Crystal record: Fe3Mn6GeSi2 (P-3m1)

This crystal was derived from Fe3Co6GeSi2 (P-3m1; itself made from Co2FeSi by substitution) by replacing Co by Mn.

How was it computed?
The geometry is from PBEsol (Quantum ESPRESSO, 45 Ry cutoff) under symmetry constraints. Values from the machine-learned potential MACE-MPA-0 follow a separate relaxation.

Computing times, on virtual CPUs of a shared server
Method | k-points | One run
PBEsol (Quantum ESPRESSO) | 9×9×3 | 9.9 min on 8 CPUs
MACE-MPA-0 | n/a | under 1 s on 1 CPU
One run is the wall time to compute the 12-atom cell from scratch, at fixed geometry with those k-points, plus any analysis of its bands, orbitals and charges, which differs between methods.

The density of states is a broadened average over interpolated bands, and can be 20% or more from the value at the Fermi level itself. The formation energy's elemental references include antiferromagnetic fcc Mn. The spins were started parallel, and another order may lie lower.

Where are the atoms?
The crystal is trigonal (P-3m1). Its primitive cell in POSCAR format:
Fe3Mn6GeSi2
1.0
3.9339 0 0
-1.9669 3.4068 0
0 0 9.6439
Si Fe Mn Ge
2 3 6 1
Direct
0.3333 0.6667 0.1652
0.6667 0.3333 0.8348
0 0 0
0.6667 0.3333 0.3303
0.3333 0.6667 0.6697
0 0 0.2464
0.6667 0.3333 0.0829
0.6667 0.3333 0.5872
0.3333 0.6667 0.4128
0.3333 0.6667 0.9171
0 0 0.7536
0 0 0.5

What does the calculation predict?
Formation energy (eV/atom): PBEsol gives −0.249, MACE-MPA-0 gives −0.205
Spin moment per atom (μB): PBEsol gives 0.54
Volume per atom (Å³): PBEsol gives 10.77, MACE-MPA-0 gives 11.46
Bulk modulus (GPa): MACE-MPA-0 gives 123
Density of states within 0.4 eV of E_F (states/eV per atom): PBEsol gives 0.98

It has no band gap in PBEsol, and the states at the Fermi level are mainly Mn d.

What is known of its stability?
At 0 K, MACE-MPA-0 finds no imaginary vibration in a supercell of 48 atoms.